Cs2Zn2AsSb (P-6m2)

Cs2Zn2AsSb was derived from K2Zn2AsSb (P-6m2) by replacing K by Cs.

Method
r2SCAN: meta-GGA DFT (VASP), gave the structure
HSE06: hybrid DFT (VASP), relaxed for itself
PBEsol: plane-wave DFT (VASP), relaxed for itself
PET-OMat-S: machine-learned potential, relaxed for itself

Computing times, on virtual CPUs of a shared Intel Xeon server
Method | k-points | One run
r2SCAN (VASP) | 7×7×3 | not given
r2SCAN (GPAW) | 7×7×3 | 16 min on 2 CPUs
PBEsol (VASP) | 7×7×3 | not given
mBJ (VASP) | 7×7×3 | not given
PBE0 (VASP) | 4×4×2 | not given
HSE06 (VASP) | 4×4×2 | not given
PET-OMat-S | n/a | under 1 s on 1 CPU
One run is the wall time to compute the 6-atom cell from scratch, at fixed geometry with those k-points, plus any analysis of its bands, orbitals and charges, which differs between methods. Semilocal runs correct the energies, forces and stresses of PBE0 (VASP) and HSE06 (VASP) for a coarse k-mesh, and a single run's time leaves them out.

Spin-orbit coupling is left out of the properties listed below, though the crystal holds Sb. The HSE06 k-mesh is coarse, which can put its gap about 0.1 eV off.

Properties
Property | r2SCAN | HSE06 | PBEsol | PET-OMat-S
Band gap (eV) | 0.00 | 0.33 | 0.00 | n/a
Formation energy (eV/atom) | −0.510 | −0.467 | −0.368 | −0.379
Volume per atom (Å³) | 33.84 | 34.13 | 32.83 | 35.02
Bulk modulus (GPa) | n/a | n/a | 29 | 24
Shear modulus (GPa) | n/a | n/a | 18 | 17
Debye temperature from elasticity (K) | n/a | n/a | 194 | 194
Highest TO phonon at Γ (cm⁻¹) | n/a | n/a | 218 | 211

It has no band gap in r2SCAN. PBE0 typically makes a semiconductor's gap 0.5 eV too wide. The hybrid PBE0 in the program VASP disagrees on the band gap, giving 1.02 eV. GAM in the program VASP disagrees on the formation energy, giving −0.222 eV/atom.

Stability
At 0 K, PBEsol finds no imaginary vibration at the zone centre.

Structure
Hexagonal, P-6m2 (No. 187), with a = 4.426 Å, c = 11.971 Å
Cs 2g (0, 0, 0.2424)
Zn 1c (1/3, 2/3, 0), 1f (2/3, 1/3, 1/2)
As 1e (2/3, 1/3, 0)
Sb 1d (1/3, 2/3, 1/2)